Relaxed structures: SnGe2Te3

In SnGe2Te3, every Te atom was replaced by S or Se. Each began in the structure of SnGe2Te3, and the atoms and the lattice relaxed within its symmetry.

SnGe2Se3 (Cm), relaxed in PBE (VASP):
{"group": "Cm", "cell": {"a": 18.082, "b": 4.071, "c": 4.245, "beta": 100.83}, "sites": [["Ge", "2a", 0.174, 0.5, 0.6877], ["Ge", "2a", 0.3331, 0, 0.3614], ["Se", "2a", 0.1644, 0, 0.0907], ["Se", "2a", 0.3214, 0.5, 0.7695], ["Se", "2a", 0.4836, 0, 0.4569], ["Sn", "2a", 0.0025, 0, 0.9867]]}
